Relaxed structures: Ba4O3

Biaxial strain was applied to Ba4O3 in the (111) plane. Positive strain is tensile. The atoms and the rest of the lattice relaxed, so that the only stress is the imposed one.

Ba4O3 (P-43m), relaxed in HSE06 (our DFT code):
{"group": "P-43m", "cell": {"a": 6.05}, "sites": [["Ba", "4e", 0.2675, 0.2675, 0.2675], ["O", "3c", 0, 0.5, 0.5]]}

Ba4O3 (P-43m), relaxed in LDA (VASP):
{"group": "P-43m", "cell": {"a": 5.914}, "sites": [["Ba", "4e", 0.2665, 0.2665, 0.2665], ["O", "3c", 0, 0.5, 0.5]]}

Ba4O3 (P-43m), relaxed in r2SCAN+D3(BJ) (our DFT code):
{"group": "P-43m", "cell": {"a": 6.035}, "sites": [["Ba", "4e", 0.2669, 0.2669, 0.2669], ["O", "3c", 0, 0.5, 0.5]]}

Ba4O3 (P-43m), relaxed in mBEEF (VASP):
{"group": "P-43m", "cell": {"a": 6.05}, "sites": [["Ba", "4e", 0.2673, 0.2673, 0.2673], ["O", "3c", 0, 0.5, 0.5]]}

Ba4O3 (P-43m), +1.2% biaxial strain in the (111) plane, relaxed in HSE06 (our DFT code):
{"group": "R3m", "cell": {"a": 8.659, "c": 10.36}, "sites": [["Ba", "3a", 0, 0, 0.7332], ["Ba", "9b", 0.1793, 0.3586, 0.0882], ["O", "9b", 0.1675, 0.335, 0.3341]]}

Ba4O3 (P-43m), +1.2% biaxial strain in the (111) plane, relaxed in PBEsol (our DFT code):
{"group": "R3m", "cell": {"a": 8.565, "c": 10.238}, "sites": [["Ba", "3a", 0, 0, 0.7334], ["Ba", "9b", 0.1792, 0.3584, 0.0879], ["O", "9b", 0.1675, 0.335, 0.3343]]}

Ba4O3 (P-43m), +1.2% biaxial strain in the (111) plane, relaxed in r2SCAN (our DFT code):
{"group": "R3m", "cell": {"a": 8.676, "c": 10.369}, "sites": [["Ba", "3a", 0, 0, 0.7333], ["Ba", "9b", 0.1794, 0.3589, 0.0881], ["O", "9b", 0.1676, 0.3352, 0.3342]]}

Ba4O3 (P-43m), +1.2% biaxial strain in the (111) plane, relaxed in LDA (VASP):
{"group": "R3m", "cell": {"a": 8.465, "c": 10.11}, "sites": [["Ba", "3a", 0, 0, 0.7342], ["Ba", "9b", 0.1788, 0.3576, 0.0875], ["O", "9b", 0.1676, 0.3351, 0.3344]]}

Ba4O3 (P-43m), +1.2% biaxial strain in the (111) plane, relaxed in r2SCAN+D3(BJ) (our DFT code):
{"group": "R3m", "cell": {"a": 8.637, "c": 10.321}, "sites": [["Ba", "3a", 0, 0, 0.734], ["Ba", "9b", 0.179, 0.358, 0.0878], ["O", "9b", 0.1676, 0.3352, 0.3342]]}

Ba4O3 (P-43m), +1.2% biaxial strain in the (111) plane, relaxed in mBEEF (VASP):
{"group": "R3m", "cell": {"a": 8.659, "c": 10.359}, "sites": [["Ba", "3a", 0, 0, 0.7336], ["Ba", "9b", 0.1792, 0.3583, 0.0883], ["O", "9b", 0.1676, 0.3352, 0.3338]]}

Ba4O3 (P-43m), +2.4% biaxial strain in the (111) plane, relaxed in HSE06 (our DFT code):
{"group": "R3m", "cell": {"a": 8.761, "c": 10.238}, "sites": [["Ba", "3a", 0, 0, 0.734], ["Ba", "9b", 0.1803, 0.3606, 0.0872], ["O", "9b", 0.1684, 0.3368, 0.3347]]}

Ba4O3 (P-43m), +2.4% biaxial strain in the (111) plane, relaxed in PBEsol (our DFT code):
{"group": "R3m", "cell": {"a": 8.666, "c": 10.105}, "sites": [["Ba", "3a", 0, 0, 0.7343], ["Ba", "9b", 0.1803, 0.3606, 0.0867], ["O", "9b", 0.1684, 0.3369, 0.3352]]}

Ba4O3 (P-43m), +2.4% biaxial strain in the (111) plane, relaxed in r2SCAN (our DFT code):
{"group": "R3m", "cell": {"a": 8.779, "c": 10.234}, "sites": [["Ba", "3a", 0, 0, 0.7343], ["Ba", "9b", 0.1805, 0.361, 0.0869], ["O", "9b", 0.1685, 0.3371, 0.335]]}

Ba4O3 (P-43m), +2.4% biaxial strain in the (111) plane, relaxed in LDA (VASP):
{"group": "R3m", "cell": {"a": 8.565, "c": 9.969}, "sites": [["Ba", "3a", 0, 0, 0.7351], ["Ba", "9b", 0.1799, 0.3599, 0.0861], ["O", "9b", 0.1685, 0.337, 0.3355]]}

Ba4O3 (P-43m), +2.4% biaxial strain in the (111) plane, relaxed in r2SCAN+D3(BJ) (our DFT code):
{"group": "R3m", "cell": {"a": 8.739, "c": 10.182}, "sites": [["Ba", "3a", 0, 0, 0.735], ["Ba", "9b", 0.1801, 0.3602, 0.0865], ["O", "9b", 0.1686, 0.3372, 0.3352]]}

Ba4O3 (P-43m), +2.4% biaxial strain in the (111) plane, relaxed in mBEEF (VASP):
{"group": "R3m", "cell": {"a": 8.762, "c": 10.235}, "sites": [["Ba", "3a", 0, 0, 0.7346], ["Ba", "9b", 0.1801, 0.3602, 0.0875], ["O", "9b", 0.1686, 0.3372, 0.3343]]}

Ba4O3 (P-43m), +3.6% biaxial strain in the (111) plane, relaxed in HSE06 (our DFT code) (doubtful: two programs disagree under PBEsol):
{"group": "R3m", "cell": {"a": 8.864, "c": 10.111}, "sites": [["Ba", "3a", 0, 0, 0.735], ["Ba", "9b", 0.1813, 0.3626, 0.0862], ["O", "9b", 0.1693, 0.3386, 0.3354]]}

Ba4O3 (P-43m), +3.6% biaxial strain in the (111) plane, relaxed in PBEsol (our DFT code) (doubtful: two programs disagree under PBEsol):
{"group": "R3m", "cell": {"a": 8.768, "c": 9.966}, "sites": [["Ba", "3a", 0, 0, 0.7352], ["Ba", "9b", 0.1814, 0.3628, 0.0854], ["O", "9b", 0.1694, 0.3388, 0.3361]]}

Ba4O3 (P-43m), +3.6% biaxial strain in the (111) plane, relaxed in r2SCAN (our DFT code) (doubtful: two programs disagree under PBEsol):
{"group": "R3m", "cell": {"a": 8.882, "c": 10.094}, "sites": [["Ba", "3a", 0, 0, 0.7353], ["Ba", "9b", 0.1816, 0.3632, 0.0856], ["O", "9b", 0.1695, 0.339, 0.3359]]}

Ba4O3 (P-43m), +3.6% biaxial strain in the (111) plane, relaxed in LDA (VASP):
{"group": "R3m", "cell": {"a": 8.665, "c": 9.821}, "sites": [["Ba", "3a", 0, 0, 0.7362], ["Ba", "9b", 0.1811, 0.3622, 0.0846], ["O", "9b", 0.1695, 0.339, 0.3367]]}

Ba4O3 (P-43m), +3.6% biaxial strain in the (111) plane, relaxed in r2SCAN+D3(BJ) (our DFT code):
{"group": "R3m", "cell": {"a": 8.842, "c": 10.036}, "sites": [["Ba", "3a", 0, 0, 0.7362], ["Ba", "9b", 0.1812, 0.3624, 0.0851], ["O", "9b", 0.1696, 0.3392, 0.3362]]}

Ba4O3 (P-43m), +3.6% biaxial strain in the (111) plane, relaxed in mBEEF (VASP):
{"group": "R3m", "cell": {"a": 8.864, "c": 10.108}, "sites": [["Ba", "3a", 0, 0, 0.7356], ["Ba", "9b", 0.181, 0.3621, 0.0868], ["O", "9b", 0.1697, 0.3393, 0.3347]]}

Ba4O3 (P-43m), +3.6% biaxial strain in the (111) plane, other dimensions held, relaxed in HSE06 (our DFT code):
{"group": "R3m", "cell": {"a": 8.864, "c": 10.479}, "sites": [["Ba", "3a", 0, 0, 0.7314], ["Ba", "9b", 0.1813, 0.3625, 0.0889], ["O", "9b", 0.1679, 0.3358, 0.334]]}

Ba4O3 (P-43m), +3.6% biaxial strain in the (111) plane, other dimensions held, relaxed in PBEsol (our DFT code):
{"group": "R3m", "cell": {"a": 8.768, "c": 10.365}, "sites": [["Ba", "3a", 0, 0, 0.7311], ["Ba", "9b", 0.1815, 0.363, 0.0887], ["O", "9b", 0.1679, 0.3358, 0.3342]]}

Ba4O3 (P-43m), +3.6% biaxial strain in the (111) plane, other dimensions held, relaxed in r2SCAN (our DFT code):
{"group": "R3m", "cell": {"a": 8.882, "c": 10.5}, "sites": [["Ba", "3a", 0, 0, 0.7311], ["Ba", "9b", 0.1815, 0.363, 0.0888], ["O", "9b", 0.1679, 0.3359, 0.3341]]}

Ba4O3 (P-43m), +3.6% biaxial strain in the (111) plane, other dimensions held, relaxed in LDA (VASP):
{"group": "R3m", "cell": {"a": 8.665, "c": 10.244}, "sites": [["Ba", "3a", 0, 0, 0.7316], ["Ba", "9b", 0.1812, 0.3625, 0.0884], ["O", "9b", 0.1679, 0.3358, 0.3344]]}

Ba4O3 (P-43m), +3.6% biaxial strain in the (111) plane, other dimensions held, relaxed in r2SCAN+D3(BJ) (our DFT code):
{"group": "R3m", "cell": {"a": 8.842, "c": 10.452}, "sites": [["Ba", "3a", 0, 0, 0.7318], ["Ba", "9b", 0.1811, 0.3622, 0.0885], ["O", "9b", 0.168, 0.336, 0.3342]]}

Ba4O3 (P-43m), +3.6% biaxial strain in the (111) plane, other dimensions held, relaxed in mBEEF (VASP):
{"group": "R3m", "cell": {"a": 8.864, "c": 10.479}, "sites": [["Ba", "3a", 0, 0, 0.7319], ["Ba", "9b", 0.181, 0.362, 0.0893], ["O", "9b", 0.1681, 0.3362, 0.3334]]}
